Computed properties of In4N3F3 (C2)

This crystal was modelled from Al4N3F3 (C2; itself made from Al2O3 by substitution) by replacing Al by In.

The geometry is from PBEsol (VASP, 520 eV cutoff) under symmetry constraints. Single-point runs followed with r2SCAN+D3(BJ) (GPAW). Values from the machine-learned potential SevenNet-0 follow a separate relaxation.

Computing times, on virtual CPUs of a shared server
Method | k-points | One run
PBEsol (VASP) | 8×8×7 | not given
r2SCAN+D3(BJ) (GPAW) | 8×8×7 | 14 min on 8 CPUs
SevenNet-0 | n/a | under 1 s on 1 CPU
One run is the wall time to compute the 10-atom cell from scratch, at fixed geometry with those k-points, plus any analysis of its bands, orbitals and charges, which differs between methods.

The density of states is a broadened average over interpolated bands, and can be 20% or more from the value at the Fermi level itself. The orbitals' densities at the program's own Fermi level add up to more than the PBEsol density of states. Two such values in three are over 10% too low, and some by half.

The crystal is monoclinic (C2). Its primitive cell in JSON:
{"lattice_angstrom": [[5.3057, -2.6299, 0.3592], [5.3057, 2.6299, 0.3592], [-3.1619, 0.0, 4.8154]], "species": ["N", "N", "N", "F", "F", "F", "In", "In", "In", "In"], "fractional": [[0.9885, 0.0115, 0.0], [0.4452, 0.2806, 0.5031], [0.7194, 0.5548, 0.4969], [0.6523, 0.771, 0.0726], [0.229, 0.3477, 0.9274], [0.0699, 0.9301, 0.5], [0.0696, 0.6341, 0.6552], [0.3659, 0.9304, 0.3448], [0.6545, 0.1943, 0.2027], [0.8057, 0.3455, 0.7973]]}

At 0 K, SevenNet-0 finds no imaginary vibration in a supercell of 80 atoms.

Band gap (eV): PBEsol gives 0.00, r2SCAN+D3(BJ) gives 0.27
Formation energy (eV/atom): PBEsol gives −0.918, SevenNet-0 gives −0.829
Volume per atom (Å³): PBEsol gives 14.04, SevenNet-0 gives 14.48
Bulk modulus (GPa): SevenNet-0 gives 106
Density of states at E_F (states/eV per atom): PBEsol gives 0.01

It has no band gap in PBEsol.